Relaxed structures: Hf4GaAlN2

In Hf4GaAlN2, a fraction x of the Ga atoms was replaced by In. Every composition used one cell of 16 atoms with 2 of these sites, and the atoms and the lattice relaxed.

Hf4GaAlN2 (Amm2), relaxed in r2SCAN (VASP):
{"group": "Amm2", "cell": {"a": 14.019, "b": 3.187, "c": 5.518}, "sites": [["Al", "2b", 0.5, 0, 0.3335], ["Ga", "2a", 0, 0, 0.9998], ["Hf", "4c", 0.1565, 0, 0.3336], ["Hf", "4c", 0.3373, 0, 0.9997], ["N", "4c", 0.2461, 0, 0.6667]]}

Hf4GaAlN2 (Amm2), relaxed in PBEsol (VASP):
{"group": "Amm2", "cell": {"a": 13.972, "b": 3.172, "c": 5.493}, "sites": [["Al", "2b", 0.5, 0, 0.3335], ["Ga", "2a", 0, 0, 0.9999], ["Hf", "4c", 0.1569, 0, 0.3336], ["Hf", "4c", 0.3366, 0, 0.9997], ["N", "4c", 0.2462, 0, "2/3"]]}

Hf8InGaAl2N4 (Imm2), relaxed in PBEsol (VASP):
{"group": "Imm2", "cell": {"a": 3.179, "b": 28.436, "c": 5.504}, "sites": [["Al", "4d", 0, 0.25, 0.6663], ["Ga", "2b", 0, 0.5, 0.9985], ["Hf", "4d", 0, 0.0811, 0.6638], ["Hf", "4d", 0, 0.1699, 0.9995], ["Hf", "4d", 0, 0.33, 0.0008], ["Hf", "4d", 0, 0.4175, 0.6681], ["In", "2a", 0, 0, 0.0053], ["N", "4d", 0, 0.1258, 0.334], ["N", "4d", 0, 0.3746, 0.3322]]}

Hf4InAlN2 (Amm2), relaxed in r2SCAN (VASP):
{"group": "Amm2", "cell": {"a": 14.491, "b": 3.203, "c": 5.546}, "sites": [["Al", "2b", 0.5, 0, 0.6666], ["Hf", "4c", 0.1695, 0, 0.6662], ["Hf", "4c", 0.3434, 0, 0.0004], ["In", "2a", 0, 0, 0.0002], ["N", "4c", 0.2558, 0, 0.3333]]}

Hf4InAlN2 (Amm2), relaxed in PBEsol (VASP):
{"group": "Amm2", "cell": {"a": 14.415, "b": 3.187, "c": 5.522}, "sites": [["Al", "2b", 0.5, 0, 0.3333], ["Hf", "4c", 0.1693, 0, 0.3338], ["Hf", "4c", 0.3424, 0, 0.9996], ["In", "2a", 0, 0, 0], ["N", "4c", 0.2553, 0, "2/3"]]}
